Crystal record: Ti2NbCu12 (I4/m)

Ti2NbCu12 was built from NbAu4 (I4/m) by replacing Au by Cu, then replacing 66.7% of the Nb by Ti in an ordered pattern.

Method
We optimised the atoms and lattice with plane-wave r2SCAN in our DFT code, keeping the symmetry. We then ran the hybrid HSE06 (our DFT code) on the result. For comparison we relaxed it with the machine-learned potential PET-OMat-S.

Computing times, on virtual CPUs of a shared Intel Xeon server
Method | k-points | One run
r2SCAN (our DFT code) | 6×6×6 | 3.3 min on 2 CPUs
r2SCAN (GPAW) | 6×6×6 | not given
r2SCAN+rVV10 (our DFT code) | 6×6×6 | 5 min on 1 CPU
HSE06 (our DFT code) | 6×6×6 | 5 min on 12 CPUs
PET-OMat-S | n/a | under 1 s on 1 CPU
One run is the wall time to compute the 15-atom cell from scratch, at fixed geometry with those k-points, plus any analysis of its bands, orbitals and charges, which differs between methods.

HSE06 tends to make a metal's bands too wide and its moments too large, so a GGA is often nearer to measurement. The density of states is a broadened average over interpolated bands, and can be 20% or more from the value at the Fermi level itself.

Structure
data_Ti2NbCu12
_symmetry_space_group_name_H-M 'I4/m'
_symmetry_Int_Tables_number 87
_cell_length_a 5.727
_cell_length_b 5.727
_cell_length_c 11.432
_cell_angle_alpha 90
_cell_angle_beta 90
_cell_angle_gamma 90
loop_
_atom_site_label
_atom_site_fract_x
_atom_site_fract_y
_atom_site_fract_z
Ti1 0 0 0.3328
Nb1 0 0 0
Cu1 0.303 0.0946 0.1677
Cu2 0.1997 0.4096 0

Properties
Method | Formation energy (eV/atom) | Volume per atom (Å³) | Bulk modulus (GPa) | Density of states within 0.4 eV of E_F (states/eV per atom)
r2SCAN | −0.014 | 12.50 | n/a | 0.54
HSE06 | n/a | n/a | n/a | 0.44
PET-OMat-S | −0.005 | 12.84 | 139 | n/a

It has no band gap in r2SCAN. It has none in HSE06 either.

Stability
At 0 K, PET-OMat-S finds no imaginary vibration in a supercell of 60 atoms. Its r2SCAN energy of mixing from NbCu4 and TiCu4 in the I4/m structure is +6 meV/atom.